CaAuLiGe2 (I-4m2)

This crystal was derived from CaAuCuGe2 (I-4m2) by replacing Cu by Li.

How was it computed?
Structure relaxed by r2SCAN in a DFT program. Relaxed separately: the hybrid HSE06, PBEsol and the machine-learned potential PET-OMat-S.

Computing times, on virtual CPUs of a shared Intel Xeon server
Method | k-points | One run
r2SCAN | 9×9×9 | 2.8 min on 1 CPU
PBEsol | 9×9×9 | 1.7 min on 1 CPU
r2SCAN+rVV10 | 9×9×9 | 94 s on 1 CPU
HSE06 | 7×7×7 | 3 min on 4 CPUs
HISS+SOC | 7×7×7 | 4.3 min on 16 CPUs
PET-OMat-S | n/a | under 1 s on 1 CPU
One run is the wall time to compute the 5-atom cell from scratch, at fixed geometry with those k-points, plus any analysis of its bands, orbitals and charges, which differs between methods.

HSE06 tends to make a metal's bands too wide and its moments too large, so a GGA is often nearer to measurement. The density of states is a broadened average over interpolated bands, and can be 20% or more from the value at the Fermi level itself.

Where are the atoms?
The crystal is tetragonal (I-4m2). Its primitive cell in JSON:
{"lattice_angstrom": [[0.0, -4.2029, 0.0], [-4.2029, 0.0, 0.0], [2.1014, -2.1014, -5.4624]], "species": ["Ca", "Li", "Ge", "Ge", "Au"], "fractional": [[0.0, 0.0, 0.0], [0.25, 0.25, 0.5], [0.3899, 0.6101, 0.2201], [0.6101, 0.3899, 0.7799], [0.75, 0.75, 0.5]]}

What does the calculation predict?
Property | r2SCAN | HSE06 | PBEsol | PET-OMat-S
Formation energy (eV/atom) | −0.580 | −0.522 | −0.571 | −0.549
Volume per atom (Å³) | 19.30 | 19.40 | 18.90 | 19.88
Bulk modulus (GPa) | n/a | n/a | 69 | 61
Density of states at E_F (states/eV per atom) | 0.30 | 0.27 | 0.32 | n/a
Shear modulus (GPa) | n/a | n/a | 38 | 32
Debye temperature from elasticity (K) | n/a | n/a | 293 | 270
Highest phonon at Γ (cm⁻¹) | 369 | 368 | 369 | 351

It has no band gap in r2SCAN, and the states at the Fermi level are mainly Ge p. It has none in HSE06 or HISS+SOC either.

What is known of its stability?
At 0 K, r2SCAN finds no imaginary vibration at the zone centre.